Relaxed structures: CdAl2S4

One point defect at a time was put into CdAl2S4: Al vacancy (site 1 of 2); Al vacancy (site 2 of 2); S vacancy. The perfect cell has 35 atoms. Its lattice was held, and the atoms relaxed.

A neutral Al vacancy (site 2 of 2) in CdAl2S4 (I-4), 35-atom cell, spin-polarized, relaxed in PBEsol (VASP):
{"group": "I-4", "cell": {"a": 12.348, "c": 10.145}, "sites": [["Al", "2d", 0, 0.5, 0.75], ["Al", "8g", 0.0966, 0.7995, 0.2493], ["Al", "8g", 0.0996, 0.3006, 0.9991], ["Cd", "2a", 0, 0, 0], ["Cd", "8g", 0.0976, 0.2941, 0.4961], ["S", "8g", 0.0391, 0.6537, 0.1336], ["S", "8g", 0.0469, 0.1338, 0.3599], ["S", "8g", 0.0562, 0.1617, 0.8638], ["S", "8g", 0.0611, 0.6456, 0.6365], ["S", "8g", 0.238, 0.2568, 0.1369]]}

A neutral S vacancy in CdAl2S4 (I-4), 35-atom cell, relaxed in PBEsol (VASP):
34
Lattice="-8.2836 2.7612 5.0727 -2.7612 -8.2836 5.0727 2.7612 8.2836 5.0727" pbc="T T T"
Cd -0.014 -0.01 0.013
Al -0.085 2.746 2.707
S -4.297 -1.367 3.7
S 1.237 4.287 3.71
Cd -2.202 2.339 4.667
Al -5.495 0.029 5.039
Al -0.063 0.177 5.038
Cd -2.774 -2.815 5.116
Al -0.041 5.571 5.088
S -4.053 1.329 6.215
S -1.324 4.223 6.339
S -1.293 -1.171 6.383
S -4.286 -4.296 6.534
S -6.777 -1.172 6.489
S 1.238 6.813 6.498
S -6.904 4.268 6.553
Al -8.317 0.026 7.641
Al -2.773 0.063 7.58
Al -2.774 5.444 7.564
S -4.06 9.552 8.745
S -9.516 -1.507 8.808
S -4.033 -1.4 8.76
S -1.506 1.506 8.782
S -7.105 1.582 8.765
S -4.044 4.024 8.793
S -7.003 -4.182 8.902
Al -8.283 -2.838 10.197
Cd -5.604 0.037 10.159
Al -2.785 2.75 10.176
Cd -5.477 5.594 10.166
S -6.994 4.082 11.526
S -7.028 -1.529 11.55
S -4.067 1.491 11.56
Al -5.538 2.781 12.716
